CaSc2Te3 (P-3m1)

CaSc2Te3 was derived from CaY2Te3 (P-3m1) by replacing Y by Sc.

How was it computed?
The geometry is from r2SCAN (500 eV cutoff) under symmetry constraints. Values from PBEsol follow a separate relaxation.

Computing times, on virtual CPUs of a shared AMD EPYC server
Method | k-points | One run
r2SCAN | 11×11×4 | 42 s on 1 CPU
PBEsol | 11×11×4 | 25 s on 1 CPU
r2SCAN+rVV10 | 11×11×4 | 26 s on 1 CPU
HSE06 | 9×9×3 | 28 s on 6 CPUs
One run is the wall time to compute the 6-atom cell from scratch, at fixed geometry with those k-points, plus any analysis of its bands, orbitals and charges, which differs between methods.

The plasma energy is the unscreened one, from the bands' slopes on the Fermi surface, which was sampled on a fine grid of its own, and not on the k-mesh. It is not the plasmon's energy, which is shifted by transitions between bands. Among metals that have been measured, Drude fits to optical data mostly come within 10% of such values for simple and noble metals. They are up to about 40% lower for transition metals and their compounds, and lower still for strongly correlated ones. The mean over directions is a root mean square, and can be far from the value in any one direction: here the values in the basal plane and along c differ by a factor of up to 2.8. The resistivity is only the part that phonons cause in a perfect, ordered crystal, by the Boltzmann equation with harmonic phonons and no thermal expansion. In tests, half of 74 compounds measured 1.1 to 2 times r2SCAN's value, or 1.2 to 2.1 times PBEsol's, in part from their defects. A quarter measured more, carbides often several times as much, and a few about a third less than was computed. The mean over directions is the inverse of the mean conductivity, and is near a polycrystal's value.

What does the calculation predict?
Method | Formation energy (eV/atom) | Volume per atom (Å³) | Resistivity from phonons at 300 K (mean over directions), in μΩ cm | Drude plasma energy (mean over directions), in eV
r2SCAN | −1.491 | 27.52 | n/a | 2.92
PBEsol | −1.324 | 26.36 | 64.8 | 3.01

It has no band gap in r2SCAN, and the states at the Fermi level are mainly Sc d. It has none in HSE06 either.

What is known of its stability?
At 0 K, PBEsol finds no imaginary vibration in a supercell of 192 atoms, though the machine-learned potential SevenNet-l3i5 finds it unstable, with imaginary vibration in a supercell of 24 atoms (down to 42i cm⁻¹).

Where are the atoms?
The crystal is trigonal (P-3m1). Its primitive cell in POSCAR format:
CaSc2Te3
1.0
4.2776 0 0
-2.1388 3.7046 0
0 0 10.4185
Ca Sc Te
1 2 3
Direct
0 0 0
0.3333 0.6667 0.3521
0.6667 0.3333 0.6479
0 0 0.5
0.3333 0.6667 0.815
0.6667 0.3333 0.185